PbCd2Se3 (P21/m)

PbCd2Se3 was modelled from PbSn2Se3 (P21/m) by replacing Sn by Cd.

The geometry is from PBEsol (GPAW, 550 eV cutoff) under symmetry constraints. Single-point runs followed with the hybrid HSE06 (VASP) and r2SCAN (GPAW). Values from the machine-learned potential PET-OMat-S follow a separate relaxation.

Computing times, on virtual CPUs of a shared Intel Xeon server
Method | k-points | One run
PBEsol (GPAW) | 4×6×2 | 3.4 min on 2 CPUs
r2SCAN (GPAW) | 4×6×2 | 3.8 min on 8 CPUs
HSE06 (VASP) | 2×3×1 | not given
M06-SX (VASP) | 2×3×1 | not given
PET-OMat-S | n/a | under 1 s on 1 CPU
One run is the wall time to compute the 12-atom cell from scratch, at fixed geometry with those k-points, plus any analysis of its bands, orbitals and charges, which differs between methods.

A machine-learned potential finds that this structure, once disturbed, distorts and gains at least 52 meV per atom. Spin-orbit coupling is left out of the properties listed below, though the crystal holds Pb.

The crystal is monoclinic, P21/m (No. 11), with a = 7.075 Å, b = 3.993 Å, c = 10.626 Å, β = 98.9°. Its sites are Se 2e (0.585, 3/4, 0.1620), 2e (0.273, 1/4, 0.4887), 2e (0.094, 1/4, 0.1411); Cd 2e (0.747, 1/4, 0.0013), 2e (0.539, 1/4, 0.3341); Pb 2e (0.021, 3/4, 0.3268). Pb has 6 Se at 2.91 to 3.30 Å.

Property | Method and value
Band gap (eV) | PBEsol gives 0.25, HSE06 gives 0.89, r2SCAN gives 0.64
Formation energy (eV/atom) | PBEsol gives −0.430, PET-OMat-S gives −0.458
Volume per atom (Å³) | PBEsol gives 24.72, PET-OMat-S gives 27.14

r2SCAN in the program VASP has no result, as its relaxation didn't settle in 14 steps.

At 0 K, PET-OMat-S finds a vibration that is very soft or unstable.